Crystal record: Ir6InAl (P4/mmm)

Ir6InAl was built from Pt6InAl (P4/mmm; itself made from Pt3Al by substitution) by replacing Pt by Ir.

How was it computed?
We optimised the atoms and lattice with plane-wave r2SCAN, keeping the symmetry. For comparison we relaxed it with the hybrid HSE06 and PBEsol.

Computing times, on virtual CPUs of a shared Intel Xeon server
Method | k-points | One run
r2SCAN | 9×9×5 | 92 s on 1 CPU
PBEsol | 9×9×5 | 49 s on 1 CPU
HSE06 | 7×7×4 | 2.1 min on 8 CPUs
HSE12s | 7×7×4 | 2 min on 8 CPUs
One run is the wall time to compute the 8-atom cell from scratch, at fixed geometry with those k-points, plus any analysis of its bands, orbitals and charges, which differs between methods.

HSE06 tends to make a metal's bands too wide and its moments too large, so a GGA is often nearer to measurement. The density of states is a broadened average over interpolated bands, and can be 20% or more from the value at the Fermi level itself.

Where are the atoms?
The crystal is tetragonal (P4/mmm). Its primitive cell in JSON:
{"lattice_angstrom": [[3.8958, 0.0, 0.0], [0.0, 3.8958, 0.0], [0.0, 0.0, 7.778]], "species": ["Al", "In", "Ir", "Ir", "Ir", "Ir", "Ir", "Ir"], "fractional": [[0.0, 0.0, 0.0], [0.0, 0.0, 0.5], [0.5, 0.5, 0.0], [0.5, 0.0, 0.2387], [0.0, 0.5, 0.2387], [0.5, 0.5, 0.5], [0.5, 0.0, 0.7613], [0.0, 0.5, 0.7613]]}

What does the calculation predict?
Property | Method and value
Formation energy (eV/atom) | r2SCAN gives −0.131, HSE06 gives −0.169, PBEsol gives −0.079
Volume per atom (Å³) | r2SCAN gives 14.76, HSE06 gives 14.60, PBEsol gives 14.60
Bulk modulus (GPa) | PBEsol gives 291
Density of states at E_F (states/eV per atom) | r2SCAN gives 0.98, HSE06 gives 0.72, PBEsol gives 1.03
Shear modulus (GPa) | PBEsol gives 103
Debye temperature from elasticity (K) | PBEsol gives 323

It has no band gap in r2SCAN, and the states at the Fermi level are mainly Ir d. It has none in HSE06 or HSE12s either.

What is known of its stability?
At 0 K, r2SCAN finds no imaginary vibration at the zone centre.